Relaxed structures: Mg2Cd3S4Se

In Mg2Cd3S4Se, every Cd atom was replaced by Zn, Hg or Pb. Each began in the structure of Mg2Cd3S4Se, and the atoms and the lattice relaxed within its symmetry.

Mg2Cd3S4Se (R3m), relaxed in r2SCAN+SOC (our DFT code):
{"group": "R3m", "cell": {"a": 4.13, "c": 50.671}, "sites": [["Cd", "3a", 0, 0, 0.1992], ["Cd", "3a", 0, 0, 0.4028], ["Cd", "3a", 0, 0, 0.6], ["Mg", "3a", 0, 0, 0.8004], ["Mg", "3a", 0, 0, 0.9978], ["S", "3a", 0, 0, 0.2494], ["S", "3a", 0, 0, 0.453], ["S", "3a", 0, 0, 0.6503], ["S", "3a", 0, 0, 0.8487], ["Se", "3a", 0, 0, 0.0485]]}

Mg2Cd3S4Se (R3m), relaxed in LDA (CP2K):
{"group": "R3m", "cell": {"a": 4.1, "c": 49.984}, "sites": [["Cd", "3a", 0, 0, 0.4002], ["Cd", "3a", 0, 0, 0.5974], ["Cd", "3a", 0, 0, 0.8008], ["Mg", "3a", 0, 0, 0.0023], ["Mg", "3a", 0, 0, 0.1998], ["S", "3a", 0, 0, 0.1508], ["S", "3a", 0, 0, 0.3499], ["S", "3a", 0, 0, 0.5473], ["S", "3a", 0, 0, 0.7505], ["Se", "3a", 0, 0, 0.951]]}

Mg2Zn3S4Se (R3m), relaxed in HSE06 (our DFT code):
{"group": "R3m", "cell": {"a": 3.942, "c": 48.36}, "sites": [["Mg", "3a", 0, 0, 0.0028], ["Mg", "3a", 0, 0, 0.1985], ["S", "3a", 0, 0, 0.1477], ["S", "3a", 0, 0, 0.3534], ["S", "3a", 0, 0, 0.5491], ["S", "3a", 0, 0, 0.7505], ["Se", "3a", 0, 0, 0.9494], ["Zn", "3a", 0, 0, 0.402], ["Zn", "3a", 0, 0, 0.5975], ["Zn", "3a", 0, 0, 0.7991]]}

Mg2Zn3S4Se (R3m), relaxed in PBEsol (our DFT code):
{"group": "R3m", "cell": {"a": 3.906, "c": 48.032}, "sites": [["Mg", "3a", 0, 0, 0.0028], ["Mg", "3a", 0, 0, 0.1982], ["S", "3a", 0, 0, 0.1472], ["S", "3a", 0, 0, 0.354], ["S", "3a", 0, 0, 0.5493], ["S", "3a", 0, 0, 0.7505], ["Se", "3a", 0, 0, 0.9492], ["Zn", "3a", 0, 0, 0.4024], ["Zn", "3a", 0, 0, 0.5975], ["Zn", "3a", 0, 0, 0.7988]]}

Mg2Zn3S4Se (R3m), relaxed in r2SCAN (our DFT code):
{"group": "R3m", "cell": {"a": 3.925, "c": 48.189}, "sites": [["Mg", "3a", 0, 0, 0.8016], ["Mg", "3a", 0, 0, 0.9972], ["S", "3a", 0, 0, 0.2495], ["S", "3a", 0, 0, 0.4508], ["S", "3a", 0, 0, 0.6464], ["S", "3a", 0, 0, 0.8525], ["Se", "3a", 0, 0, 0.0507], ["Zn", "3a", 0, 0, 0.2011], ["Zn", "3a", 0, 0, 0.4025], ["Zn", "3a", 0, 0, 0.5978]]}

Mg2Zn3S4Se (R3m), relaxed in r2SCAN+SOC (our DFT code):
{"group": "R3m", "cell": {"a": 3.925, "c": 48.188}, "sites": [["Mg", "3a", 0, 0, 0.8016], ["Mg", "3a", 0, 0, 0.9972], ["S", "3a", 0, 0, 0.2495], ["S", "3a", 0, 0, 0.4508], ["S", "3a", 0, 0, 0.6463], ["S", "3a", 0, 0, 0.8525], ["Se", "3a", 0, 0, 0.0507], ["Zn", "3a", 0, 0, 0.2011], ["Zn", "3a", 0, 0, 0.4025], ["Zn", "3a", 0, 0, 0.5978]]}

Mg2Zn3S4Se (R3m), relaxed in LDA (CP2K):
{"group": "R3m", "cell": {"a": 3.884, "c": 47.656}, "sites": [["Mg", "3a", 0, 0, 0.0028], ["Mg", "3a", 0, 0, 0.1982], ["S", "3a", 0, 0, 0.1467], ["S", "3a", 0, 0, 0.3543], ["S", "3a", 0, 0, 0.5495], ["S", "3a", 0, 0, 0.7504], ["Se", "3a", 0, 0, 0.9491], ["Zn", "3a", 0, 0, 0.4026], ["Zn", "3a", 0, 0, 0.5976], ["Zn", "3a", 0, 0, 0.7987]]}

Mg2Hg3S4Se (R3m), relaxed in HSE06 (our DFT code) (doubtful: two programs disagree under PBEsol):
{"group": "R3m", "cell": {"a": 4.158, "c": 50.684}, "sites": [["Hg", "3a", 0, 0, 0.3998], ["Hg", "3a", 0, 0, 0.597], ["Hg", "3a", 0, 0, 0.8012], ["Mg", "3a", 0, 0, 0.0025], ["Mg", "3a", 0, 0, 0.2001], ["S", "3a", 0, 0, 0.1516], ["S", "3a", 0, 0, 0.3491], ["S", "3a", 0, 0, 0.5467], ["S", "3a", 0, 0, 0.7506], ["Se", "3a", 0, 0, 0.9514]]}

Mg2Hg3S4Se (R3m), relaxed in PBEsol (our DFT code) (doubtful: two programs disagree under PBEsol):
{"group": "R3m", "cell": {"a": 4.141, "c": 50.237}, "sites": [["Hg", "3a", 0, 0, 0.4001], ["Hg", "3a", 0, 0, 0.5968], ["Hg", "3a", 0, 0, 0.8013], ["Mg", "3a", 0, 0, 0.0028], ["Mg", "3a", 0, 0, 0.2001], ["S", "3a", 0, 0, 0.1513], ["S", "3a", 0, 0, 0.3492], ["S", "3a", 0, 0, 0.5465], ["S", "3a", 0, 0, 0.7506], ["Se", "3a", 0, 0, 0.9513]]}

Mg2Hg3S4Se (R3m), relaxed in r2SCAN (our DFT code) (doubtful: two programs disagree under PBEsol):
{"group": "R3m", "cell": {"a": 4.158, "c": 50.739}, "sites": [["Hg", "3a", 0, 0, 0.3998], ["Hg", "3a", 0, 0, 0.5968], ["Hg", "3a", 0, 0, 0.8012], ["Mg", "3a", 0, 0, 0.0025], ["Mg", "3a", 0, 0, 0.2001], ["S", "3a", 0, 0, 0.1518], ["S", "3a", 0, 0, 0.349], ["S", "3a", 0, 0, 0.5465], ["S", "3a", 0, 0, 0.7507], ["Se", "3a", 0, 0, 0.9516]]}

Mg2Hg3S4Se (R3m), relaxed in r2SCAN+SOC (our DFT code):
{"group": "R3m", "cell": {"a": 4.15, "c": 50.571}, "sites": [["Hg", "3a", 0, 0, 0.1988], ["Hg", "3a", 0, 0, 0.4032], ["Hg", "3a", 0, 0, 0.6001], ["Mg", "3a", 0, 0, 0.7999], ["Mg", "3a", 0, 0, 0.9974], ["S", "3a", 0, 0, 0.2493], ["S", "3a", 0, 0, 0.4535], ["S", "3a", 0, 0, 0.6509], ["S", "3a", 0, 0, 0.8484], ["Se", "3a", 0, 0, 0.0485]]}

Mg2Hg3S4Se (R3m), relaxed in LDA (CP2K):
{"group": "R3m", "cell": {"a": 4.126, "c": 49.818}, "sites": [["Hg", "3a", 0, 0, 0.4004], ["Hg", "3a", 0, 0, 0.597], ["Hg", "3a", 0, 0, 0.8013], ["Mg", "3a", 0, 0, 0.0029], ["Mg", "3a", 0, 0, 0.2], ["S", "3a", 0, 0, 0.1507], ["S", "3a", 0, 0, 0.3494], ["S", "3a", 0, 0, 0.5466], ["S", "3a", 0, 0, 0.7506], ["Se", "3a", 0, 0, 0.9512]]}

Mg2Pb3S4Se (R3m), unstable to distortion according to a learned potential, relaxed in HSE06 (our DFT code):
{"group": "R3m", "cell": {"a": 4.106, "c": 62.069}, "sites": [["Mg", "3a", 0, 0, 0.2008], ["Mg", "3a", 0, 0, 0.9996], ["Pb", "3a", 0, 0, 0.3958], ["Pb", "3a", 0, 0, 0.5974], ["Pb", "3a", 0, 0, 0.8037], ["S", "3a", 0, 0, 0.1591], ["S", "3a", 0, 0, 0.3426], ["S", "3a", 0, 0, 0.5439], ["S", "3a", 0, 0, 0.7516], ["Se", "3a", 0, 0, 0.9556]]}

Mg2Pb3S4Se (R3m), unstable to distortion according to a learned potential, relaxed in PBEsol (our DFT code):
{"group": "R3m", "cell": {"a": 4.087, "c": 60.795}, "sites": [["Mg", "3a", 0, 0, 0.2006], ["Mg", "3a", 0, 0, 0.9997], ["Pb", "3a", 0, 0, 0.3955], ["Pb", "3a", 0, 0, 0.5968], ["Pb", "3a", 0, 0, 0.8028], ["S", "3a", 0, 0, 0.1589], ["S", "3a", 0, 0, 0.3435], ["S", "3a", 0, 0, 0.5445], ["S", "3a", 0, 0, 0.752], ["Se", "3a", 0, 0, 0.9557]]}

Mg2Pb3S4Se (R3m), unstable to distortion according to a learned potential, relaxed in r2SCAN (our DFT code):
{"group": "R3m", "cell": {"a": 4.094, "c": 61.992}, "sites": [["Mg", "3a", 0, 0, 0.2008], ["Mg", "3a", 0, 0, 0.9995], ["Pb", "3a", 0, 0, 0.3955], ["Pb", "3a", 0, 0, 0.5972], ["Pb", "3a", 0, 0, 0.8035], ["S", "3a", 0, 0, 0.1593], ["S", "3a", 0, 0, 0.3426], ["S", "3a", 0, 0, 0.5441], ["S", "3a", 0, 0, 0.7517], ["Se", "3a", 0, 0, 0.9558]]}

Mg2Pb3S4Se (R3m), unstable to distortion according to a learned potential, relaxed in r2SCAN+SOC (our DFT code):
{"group": "R3m", "cell": {"a": 4.08, "c": 62.478}, "sites": [["Mg", "3a", 0, 0, 0.2009], ["Mg", "3a", 0, 0, 0.9994], ["Pb", "3a", 0, 0, 0.3956], ["Pb", "3a", 0, 0, 0.5974], ["Pb", "3a", 0, 0, 0.8038], ["S", "3a", 0, 0, 0.1595], ["S", "3a", 0, 0, 0.3423], ["S", "3a", 0, 0, 0.5438], ["S", "3a", 0, 0, 0.7516], ["Se", "3a", 0, 0, 0.9558]]}

Mg2Pb3S4Se (R3m), unstable to distortion according to a learned potential, relaxed in LDA (CP2K):
{"group": "R3m", "cell": {"a": 4.032, "c": 60.415}, "sites": [["Mg", "3a", 0, 0, 0.2006], ["Mg", "3a", 0, 0, 0.9997], ["Pb", "3a", 0, 0, 0.3955], ["Pb", "3a", 0, 0, 0.5968], ["Pb", "3a", 0, 0, 0.8024], ["S", "3a", 0, 0, 0.1585], ["S", "3a", 0, 0, 0.3441], ["S", "3a", 0, 0, 0.545], ["S", "3a", 0, 0, 0.752], ["Se", "3a", 0, 0, 0.9554]]}

Mg2Zn3S4Se (R3m), held on the lattice of Mg2Cd3S4Se, relaxed in HSE06 (our DFT code):
{"group": "R3m", "cell": {"a": 4.135, "c": 50.708}, "sites": [["Mg", "3a", 0, 0, 0.8012], ["Mg", "3a", 0, 0, 0.9969], ["S", "3a", 0, 0, 0.2495], ["S", "3a", 0, 0, 0.4508], ["S", "3a", 0, 0, 0.6465], ["S", "3a", 0, 0, 0.8523], ["Se", "3a", 0, 0, 0.051], ["Zn", "3a", 0, 0, 0.2012], ["Zn", "3a", 0, 0, 0.4025], ["Zn", "3a", 0, 0, 0.5982]]}

Mg2Zn3S4Se (R3m), held on the lattice of Mg2Cd3S4Se, relaxed in PBEsol (our DFT code):
{"group": "R3m", "cell": {"a": 4.109, "c": 50.252}, "sites": [["Mg", "3a", 0, 0, 0.0033], ["Mg", "3a", 0, 0, 0.1987], ["S", "3a", 0, 0, 0.1472], ["S", "3a", 0, 0, 0.3541], ["S", "3a", 0, 0, 0.5495], ["S", "3a", 0, 0, 0.7505], ["Se", "3a", 0, 0, 0.9487], ["Zn", "3a", 0, 0, 0.4021], ["Zn", "3a", 0, 0, 0.5974], ["Zn", "3a", 0, 0, 0.7985]]}

Mg2Zn3S4Se (R3m), held on the lattice of Mg2Cd3S4Se, relaxed in r2SCAN (our DFT code):
{"group": "R3m", "cell": {"a": 4.13, "c": 50.679}, "sites": [["Mg", "3a", 0, 0, 0.0033], ["Mg", "3a", 0, 0, 0.1988], ["S", "3a", 0, 0, 0.1475], ["S", "3a", 0, 0, 0.3538], ["S", "3a", 0, 0, 0.5494], ["S", "3a", 0, 0, 0.7505], ["Se", "3a", 0, 0, 0.9489], ["Zn", "3a", 0, 0, 0.4019], ["Zn", "3a", 0, 0, 0.5974], ["Zn", "3a", 0, 0, 0.7985]]}

Mg2Zn3S4Se (R3m), held on the lattice of Mg2Cd3S4Se, relaxed in r2SCAN+SOC (our DFT code):
{"group": "R3m", "cell": {"a": 4.13, "c": 50.671}, "sites": [["Mg", "3a", 0, 0, 0.0033], ["Mg", "3a", 0, 0, 0.1988], ["S", "3a", 0, 0, 0.1475], ["S", "3a", 0, 0, 0.3538], ["S", "3a", 0, 0, 0.5494], ["S", "3a", 0, 0, 0.7505], ["Se", "3a", 0, 0, 0.9489], ["Zn", "3a", 0, 0, 0.402], ["Zn", "3a", 0, 0, 0.5974], ["Zn", "3a", 0, 0, 0.7985]]}

Mg2Zn3S4Se (R3m), held on the lattice of Mg2Cd3S4Se, relaxed in LDA (CP2K):
{"group": "R3m", "cell": {"a": 4.099, "c": 49.981}, "sites": [["Mg", "3a", 0, 0, 0.8014], ["Mg", "3a", 0, 0, 0.9965], ["S", "3a", 0, 0, 0.2495], ["S", "3a", 0, 0, 0.4503], ["S", "3a", 0, 0, 0.6454], ["S", "3a", 0, 0, 0.8535], ["Se", "3a", 0, 0, 0.0515], ["Zn", "3a", 0, 0, 0.2018], ["Zn", "3a", 0, 0, 0.4025], ["Zn", "3a", 0, 0, 0.5976]]}
